Relaxed structures: InGa2PAs2

In InGa2PAs2, one As atom in 12 (next to 3 Ga and 1 In) was replaced by S or Te. All runs used one cell of 36 atoms, in which the atoms and the lattice relaxed.

S substituting for As (next to 3 Ga and 1 In) in InGa2PAs2 (Cm), 1 in 12, relaxed in r2SCAN:
36
Lattice="4.2784 -6.1106 5.2019 4.2784 6.1106 5.2019 -4.8696 0 10.3873" pbc="T T T"
P -0.06 0 4.638
Ga -2.36 0 5.191
As 3.812 -4.071 6.48
As 3.808 0 6.48
As 3.812 4.071 6.48
In 1.201 0 6.865
As 0.551 -2.015 8.385
As 0.551 2.015 8.385
Ga 4.823 -4.075 8.71
Ga 4.833 0 8.713
Ga 4.823 4.075 8.71
P -2.465 0 9.838
P 4.232 -2.028 9.864
P 4.232 2.028 9.864
Ga 1.936 -2.064 10.402
Ga -4.77 0 10.401
Ga 1.936 2.064 10.402
As 1.361 -4.076 11.684
S 1.38 0 11.676
As 1.361 4.076 11.684
In 5.489 -2.054 12.095
In -1.274 0 12.094
In 5.489 2.054 12.095
As 4.821 0 13.548
As -1.879 -2.056 13.559
As -1.879 2.056 13.559
Ga 2.401 -4.075 13.905
Ga 2.405 0 13.908
Ga 2.401 4.075 13.905
P 1.781 -2.033 15.011
P 1.781 2.033 15.011
Ga -0.507 -2.036 15.595
Ga -0.507 2.036 15.595
In 3.027 -2.018 17.256
In 3.027 2.018 17.256
As 2.397 0 18.774

Te substituting for As (next to 3 Ga and 1 In) in InGa2PAs2 (Cm), 1 in 12, relaxed in r2SCAN (doubtful):
36
Lattice="4.3089 -6.1453 5.2472 4.3089 6.1453 5.2472 -4.8929 0 10.4686" pbc="T T T"
P -0.031 0 4.679
Ga -2.33 0 5.238
As 3.833 -4.103 6.538
As 3.835 0 6.538
As 3.833 4.103 6.538
In 1.221 0 6.92
As 0.548 -2.054 8.4
As 0.548 2.054 8.4
Ga 4.871 -4.102 8.778
Ga 4.863 0 8.765
Ga 4.871 4.102 8.778
P 4.285 -2.054 9.908
P -2.517 0 9.89
P 4.285 2.054 9.908
Ga 1.989 -2.23 10.363
Ga 1.989 2.23 10.363
Ga -4.826 0 10.459
As 1.384 -4.13 11.784
Te 1.375 0 11.771
As 1.384 4.13 11.784
In 5.515 -2.043 12.164
In -1.471 0 12.207
In 5.515 2.043 12.164
As -1.889 -2.072 13.703
As 4.903 0 13.69
As -1.889 2.072 13.703
Ga 2.425 -4.089 14.029
Ga 2.425 4.089 14.029
Ga 2.514 0 14.22
P 1.817 -2.069 15.2
P 1.817 2.069 15.2
Ga -0.495 -2.047 15.744
Ga -0.495 2.047 15.744
In 3.072 -2.05 17.434
In 3.072 2.05 17.434
As 2.411 0 18.917
